Relaxed structures: Sr2HfTiO6

The Ti and Hf atoms of Sr2HfTiO6 were arranged in different patterns on the sites that they share. All patterns used one cell of 20 atoms with 4 of these sites, and the atoms and the lattice relaxed.

Sr2HfTiO6 (P4/mmm), P4/mmm order with 67% unlike pairs, relaxed in PBE (VASP):
{"group": "P4/mmm", "cell": {"a": 5.702, "c": 4.063}, "sites": [["Hf", "1b", 0, 0, 0.5], ["O", "1a", 0, 0, 0], ["O", "1c", 0.5, 0.5, 0], ["O", "4k", 0.2565, 0.2565, 0.5], ["Sr", "2f", 0, 0.5, 0], ["Ti", "1d", 0.5, 0.5, 0.5]]}

Sr2HfTiO6 (P4/mmm), P4/mmm order with 33% unlike pairs, relaxed in PBE (VASP):
{"group": "P4/mmm", "cell": {"a": 4.059, "c": 8.049}, "sites": [["Hf", "1b", 0, 0, 0.5], ["O", "2e", 0, 0.5, 0.5], ["O", "2f", 0, 0.5, 0], ["O", "2g", 0, 0, 0.2402], ["Sr", "2h", 0.5, 0.5, 0.2378], ["Ti", "1a", 0, 0, 0]]}
